Relaxed structures: TaNb2SiC4

In TaNb2SiC4 at 4.5 GPa, every Nb atom was replaced by Ti, V, Cr or Zr. Each began in the structure of TaNb2SiC4, and the atoms and the lattice relaxed at 4.5 GPa within its symmetry.

TaNb2SiC4 (P3m1), at 4.5 GPa, relaxed in r2SCAN (our DFT code):
{"group": "P3m1", "cell": {"a": 3.287, "c": 11.022}, "sites": [["C", "1a", 0, 0, 0.2669], ["C", "1b", "1/3", "2/3", 0.746], ["C", "1c", "2/3", "1/3", 0.009], ["C", "1c", "2/3", "1/3", 0.4816], ["Nb", "1c", "2/3", "1/3", 0.1951], ["Nb", "1c", "2/3", "1/3", 0.6807], ["Si", "1a", 0, 0, 0.439], ["Ta", "1b", "1/3", "2/3", 0.9336]]}

TaNb2SiC4 (P3m1), at 4.5 GPa, relaxed in PBEsol (our DFT code):
{"group": "P3m1", "cell": {"a": 3.268, "c": 10.981}, "sites": [["C", "1a", 0, 0, 0.267], ["C", "1b", "1/3", "2/3", 0.7453], ["C", "1c", "2/3", "1/3", 0.0094], ["C", "1c", "2/3", "1/3", 0.4821], ["Nb", "1c", "2/3", "1/3", 0.195], ["Nb", "1c", "2/3", "1/3", 0.6805], ["Si", "1a", 0, 0, 0.44], ["Ta", "1b", "1/3", "2/3", 0.9326]]}

TaNb2SiC4 (P3m1), at 4.5 GPa, relaxed in LDA (GPAW):
{"group": "P3m1", "cell": {"a": 3.246, "c": 10.874}, "sites": [["C", "1a", 0, 0, 0.2662], ["C", "1b", "1/3", "2/3", 0.7449], ["C", "1c", "2/3", "1/3", 0.0096], ["C", "1c", "2/3", "1/3", 0.4823], ["Nb", "1c", "2/3", "1/3", 0.1952], ["Nb", "1c", "2/3", "1/3", 0.681], ["Si", "1a", 0, 0, 0.4401], ["Ta", "1b", "1/3", "2/3", 0.9327]]}

TaNb2SiC4 (P3m1), at 4.5 GPa, relaxed in HSE06 (our DFT code):
{"group": "P3m1", "cell": {"a": 3.271, "c": 11.012}, "sites": [["C", "1a", 0, 0, 0.2665], ["C", "1b", "1/3", "2/3", 0.7455], ["C", "1c", "2/3", "1/3", 0.0103], ["C", "1c", "2/3", "1/3", 0.4822], ["Nb", "1c", "2/3", "1/3", 0.1948], ["Nb", "1c", "2/3", "1/3", 0.6806], ["Si", "1a", 0, 0, 0.4391], ["Ta", "1b", "1/3", "2/3", 0.9331]]}

TaNb2SiC4 (P3m1), at 4.5 GPa, relaxed in HSE12s (our DFT code):
{"group": "P3m1", "cell": {"a": 3.268, "c": 10.987}, "sites": [["C", "1a", 0, 0, 0.2664], ["C", "1b", "1/3", "2/3", 0.7455], ["C", "1c", "2/3", "1/3", 0.0102], ["C", "1c", "2/3", "1/3", 0.4822], ["Nb", "1c", "2/3", "1/3", 0.1949], ["Nb", "1c", "2/3", "1/3", 0.6807], ["Si", "1a", 0, 0, 0.4388], ["Ta", "1b", "1/3", "2/3", 0.9333]]}

TaTi2SiC4 (P3m1), at 4.5 GPa, relaxed in r2SCAN (our DFT code):
{"group": "P3m1", "cell": {"a": 3.306, "c": 10.412}, "sites": [["C", "1a", 0, 0, 0.2586], ["C", "1b", "1/3", "2/3", 0.7411], ["C", "1c", "2/3", "1/3", 0.0052], ["C", "1c", "2/3", "1/3", 0.4812], ["Si", "1a", 0, 0, 0.4363], ["Ta", "1b", "1/3", "2/3", 0.9377], ["Ti", "1c", "2/3", "1/3", 0.2086], ["Ti", "1c", "2/3", "1/3", 0.6834]]}

TaTi2SiC4 (P3m1), at 4.5 GPa, relaxed in PBEsol (our DFT code):
{"group": "P3m1", "cell": {"a": 3.3, "c": 10.27}, "sites": [["C", "1a", 0, 0, 0.257], ["C", "1b", "1/3", "2/3", 0.7397], ["C", "1c", "2/3", "1/3", 0.0059], ["C", "1c", "2/3", "1/3", 0.4795], ["Si", "1a", 0, 0, 0.4374], ["Ta", "1b", "1/3", "2/3", 0.9381], ["Ti", "1c", "2/3", "1/3", 0.2108], ["Ti", "1c", "2/3", "1/3", 0.6837]]}

TaTi2SiC4 (P3m1), at 4.5 GPa, relaxed in LDA (GPAW):
{"group": "P3m1", "cell": {"a": 3.28, "c": 10.173}, "sites": [["C", "1a", 0, 0, 0.2565], ["C", "1b", "1/3", "2/3", 0.7401], ["C", "1c", "2/3", "1/3", 0.0054], ["C", "1c", "2/3", "1/3", 0.4793], ["Si", "1a", 0, 0, 0.4376], ["Ta", "1b", "1/3", "2/3", 0.9384], ["Ti", "1c", "2/3", "1/3", 0.2108], ["Ti", "1c", "2/3", "1/3", 0.684]]}

TaTi2SiC4 (P3m1), at 4.5 GPa, relaxed in HSE06 (our DFT code):
{"group": "P3m1", "cell": {"a": 3.297, "c": 10.382}, "sites": [["C", "1a", 0, 0, 0.2584], ["C", "1b", "1/3", "2/3", 0.7397], ["C", "1c", "2/3", "1/3", 0.0051], ["C", "1c", "2/3", "1/3", 0.4821], ["Si", "1a", 0, 0, 0.4367], ["Ta", "1b", "1/3", "2/3", 0.9378], ["Ti", "1c", "2/3", "1/3", 0.2085], ["Ti", "1c", "2/3", "1/3", 0.6836]]}

TaTi2SiC4 (P3m1), at 4.5 GPa, relaxed in HSE12s (our DFT code):
{"group": "P3m1", "cell": {"a": 3.29, "c": 10.387}, "sites": [["C", "1a", 0, 0, 0.2588], ["C", "1b", "1/3", "2/3", 0.7398], ["C", "1c", "2/3", "1/3", 0.0052], ["C", "1c", "2/3", "1/3", 0.4827], ["Si", "1a", 0, 0, 0.4365], ["Ta", "1b", "1/3", "2/3", 0.9377], ["Ti", "1c", "2/3", "1/3", 0.2081], ["Ti", "1c", "2/3", "1/3", 0.6832]]}

TaV2SiC4 (P3m1), at 4.5 GPa, relaxed in r2SCAN (our DFT code):
{"group": "P3m1", "cell": {"a": 3.163, "c": 10.618}, "sites": [["C", "1a", 0, 0, 0.2611], ["C", "1b", "1/3", "2/3", 0.7342], ["C", "1c", "2/3", "1/3", 0.0189], ["C", "1c", "2/3", "1/3", 0.489], ["Si", "1a", 0, 0, 0.4402], ["Ta", "1b", "1/3", "2/3", 0.9309], ["V", "1c", "2/3", "1/3", 0.1969], ["V", "1c", "2/3", "1/3", 0.6808]]}

TaV2SiC4 (P3m1), at 4.5 GPa, relaxed in PBEsol (our DFT code):
{"group": "P3m1", "cell": {"a": 3.15, "c": 10.564}, "sites": [["C", "1a", 0, 0, 0.2608], ["C", "1b", "1/3", "2/3", 0.7333], ["C", "1c", "2/3", "1/3", 0.0193], ["C", "1c", "2/3", "1/3", 0.4896], ["Si", "1a", 0, 0, 0.441], ["Ta", "1b", "1/3", "2/3", 0.93], ["V", "1c", "2/3", "1/3", 0.1972], ["V", "1c", "2/3", "1/3", 0.6808]]}

TaV2SiC4 (P3m1), at 4.5 GPa, relaxed in LDA (GPAW):
{"group": "P3m1", "cell": {"a": 3.13, "c": 10.472}, "sites": [["C", "1a", 0, 0, 0.26], ["C", "1b", "1/3", "2/3", 0.7333], ["C", "1c", "2/3", "1/3", 0.0194], ["C", "1c", "2/3", "1/3", 0.4898], ["Si", "1a", 0, 0, 0.4409], ["Ta", "1b", "1/3", "2/3", 0.9301], ["V", "1c", "2/3", "1/3", 0.1973], ["V", "1c", "2/3", "1/3", 0.6811]]}

TaV2SiC4 (P3m1), at 4.5 GPa, relaxed in HSE06 (our DFT code):
{"group": "P3m1", "cell": {"a": 3.144, "c": 10.616}, "sites": [["C", "1a", 0, 0, 0.2611], ["C", "1b", "1/3", "2/3", 0.7333], ["C", "1c", "2/3", "1/3", 0.0203], ["C", "1c", "2/3", "1/3", 0.4901], ["Si", "1a", 0, 0, 0.4406], ["Ta", "1b", "1/3", "2/3", 0.9306], ["V", "1c", "2/3", "1/3", 0.1956], ["V", "1c", "2/3", "1/3", 0.6804]]}

TaV2SiC4 (P3m1), at 4.5 GPa, relaxed in HSE12s (our DFT code):
{"group": "P3m1", "cell": {"a": 3.137, "c": 10.598}, "sites": [["C", "1a", 0, 0, 0.2613], ["C", "1b", "1/3", "2/3", 0.7332], ["C", "1c", "2/3", "1/3", 0.0205], ["C", "1c", "2/3", "1/3", 0.4903], ["Si", "1a", 0, 0, 0.4405], ["Ta", "1b", "1/3", "2/3", 0.9307], ["V", "1c", "2/3", "1/3", 0.1953], ["V", "1c", "2/3", "1/3", 0.6802]]}

TaCr2SiC4 (P3m1), at 4.5 GPa, spin-polarized, relaxed in r2SCAN (our DFT code):
{"group": "P3m1", "cell": {"a": 3.195, "c": 10.292}, "sites": [["C", "1a", 0, 0, 0.2577], ["C", "1b", "1/3", "2/3", 0.7262], ["C", "1c", "2/3", "1/3", 0.0126], ["C", "1c", "2/3", "1/3", 0.49], ["Cr", "1c", "2/3", "1/3", 0.2029], ["Cr", "1c", "2/3", "1/3", 0.6883], ["Si", "1a", 0, 0, 0.4425], ["Ta", "1b", "1/3", "2/3", 0.9318]]}

TaCr2SiC4 (P3m1), at 4.5 GPa, spin-polarized, relaxed in PBEsol (our DFT code):
{"group": "P3m1", "cell": {"a": 3.171, "c": 10.151}, "sites": [["C", "1a", 0, 0, 0.2548], ["C", "1b", "1/3", "2/3", 0.7233], ["C", "1c", "2/3", "1/3", 0.0171], ["C", "1c", "2/3", "1/3", 0.49], ["Cr", "1c", "2/3", "1/3", 0.2037], ["Cr", "1c", "2/3", "1/3", 0.6894], ["Si", "1a", 0, 0, 0.4434], ["Ta", "1b", "1/3", "2/3", 0.9304]]}

TaCr2SiC4 (P3m1), at 4.5 GPa, spin-polarized, relaxed in LDA (GPAW) (doubtful):
{"group": "P3m1", "cell": {"a": 3.113, "c": 10.238}, "sites": [["C", "1a", 0, 0, 0.2569], ["C", "1b", "1/3", "2/3", 0.7259], ["C", "1c", "2/3", "1/3", 0.0208], ["C", "1c", "2/3", "1/3", 0.4927], ["Cr", "1c", "2/3", "1/3", 0.1981], ["Cr", "1c", "2/3", "1/3", 0.6864], ["Si", "1a", 0, 0, 0.443], ["Ta", "1b", "1/3", "2/3", 0.9283]]}

TaCr2SiC4 (P3m1), at 4.5 GPa, spin-polarized, relaxed in HSE06 (our DFT code):
{"group": "P3m1", "cell": {"a": 3.205, "c": 10.281}, "sites": [["C", "1a", 0, 0, 0.2587], ["C", "1b", "1/3", "2/3", 0.7273], ["C", "1c", "2/3", "1/3", 0.0094], ["C", "1c", "2/3", "1/3", 0.4902], ["Cr", "1c", "2/3", "1/3", 0.2031], ["Cr", "1c", "2/3", "1/3", 0.6885], ["Si", "1a", 0, 0, 0.4425], ["Ta", "1b", "1/3", "2/3", 0.9323]]}

TaCr2SiC4 (P3m1), at 4.5 GPa, spin-polarized, relaxed in HSE12s (our DFT code) (doubtful):
{"group": "P3m1", "cell": {"a": 3.201, "c": 10.526}, "sites": [["C", "1a", 0, 0, 0.258], ["C", "1b", "1/3", "2/3", 0.7436], ["C", "1c", "2/3", "1/3", 0.0122], ["C", "1c", "2/3", "1/3", 0.4848], ["Cr", "1c", "2/3", "1/3", 0.2042], ["Cr", "1c", "2/3", "1/3", 0.6782], ["Si", "1a", 0, 0, 0.4368], ["Ta", "1b", "1/3", "2/3", 0.9342]]}

TaZr2SiC4 (P3m1), at 4.5 GPa, relaxed in r2SCAN (our DFT code):
{"group": "P3m1", "cell": {"a": 3.472, "c": 10.679}, "sites": [["C", "1a", 0, 0, 0.2652], ["C", "1b", "1/3", "2/3", 0.7515], ["C", "1c", "2/3", "1/3", 0.4775], ["C", "1c", "2/3", "1/3", 0.988], ["Si", "1a", 0, 0, 0.4354], ["Ta", "1b", "1/3", "2/3", 0.9402], ["Zr", "1c", "2/3", "1/3", 0.2054], ["Zr", "1c", "2/3", "1/3", 0.6888]]}

TaZr2SiC4 (P3m1), at 4.5 GPa, relaxed in PBEsol (our DFT code):
{"group": "P3m1", "cell": {"a": 3.462, "c": 10.534}, "sites": [["C", "1a", 0, 0, 0.2642], ["C", "1b", "1/3", "2/3", 0.7508], ["C", "1c", "2/3", "1/3", 0.476], ["C", "1c", "2/3", "1/3", 0.9877], ["Si", "1a", 0, 0, 0.4373], ["Ta", "1b", "1/3", "2/3", 0.941], ["Zr", "1c", "2/3", "1/3", 0.2057], ["Zr", "1c", "2/3", "1/3", 0.6893]]}

TaZr2SiC4 (P3m1), at 4.5 GPa, relaxed in LDA (GPAW):
{"group": "P3m1", "cell": {"a": 3.435, "c": 10.432}, "sites": [["C", "1a", 0, 0, 0.2634], ["C", "1b", "1/3", "2/3", 0.7507], ["C", "1c", "2/3", "1/3", 0.4758], ["C", "1c", "2/3", "1/3", 0.988], ["Si", "1a", 0, 0, 0.4374], ["Ta", "1b", "1/3", "2/3", 0.9412], ["Zr", "1c", "2/3", "1/3", 0.206], ["Zr", "1c", "2/3", "1/3", 0.6894]]}

TaZr2SiC4 (P3m1), at 4.5 GPa, relaxed in HSE06 (our DFT code):
{"group": "P3m1", "cell": {"a": 3.469, "c": 10.61}, "sites": [["C", "1a", 0, 0, 0.2643], ["C", "1b", "1/3", "2/3", 0.7506], ["C", "1c", "2/3", "1/3", 0.4776], ["C", "1c", "2/3", "1/3", 0.9878], ["Si", "1a", 0, 0, 0.4354], ["Ta", "1b", "1/3", "2/3", 0.9403], ["Zr", "1c", "2/3", "1/3", 0.2066], ["Zr", "1c", "2/3", "1/3", 0.6894]]}

TaZr2SiC4 (P3m1), at 4.5 GPa, relaxed in HSE12s (our DFT code):
{"group": "P3m1", "cell": {"a": 3.465, "c": 10.608}, "sites": [["C", "1a", 0, 0, 0.2644], ["C", "1b", "1/3", "2/3", 0.7508], ["C", "1c", "2/3", "1/3", 0.4776], ["C", "1c", "2/3", "1/3", 0.988], ["Si", "1a", 0, 0, 0.435], ["Ta", "1b", "1/3", "2/3", 0.9401], ["Zr", "1c", "2/3", "1/3", 0.2069], ["Zr", "1c", "2/3", "1/3", 0.6892]]}
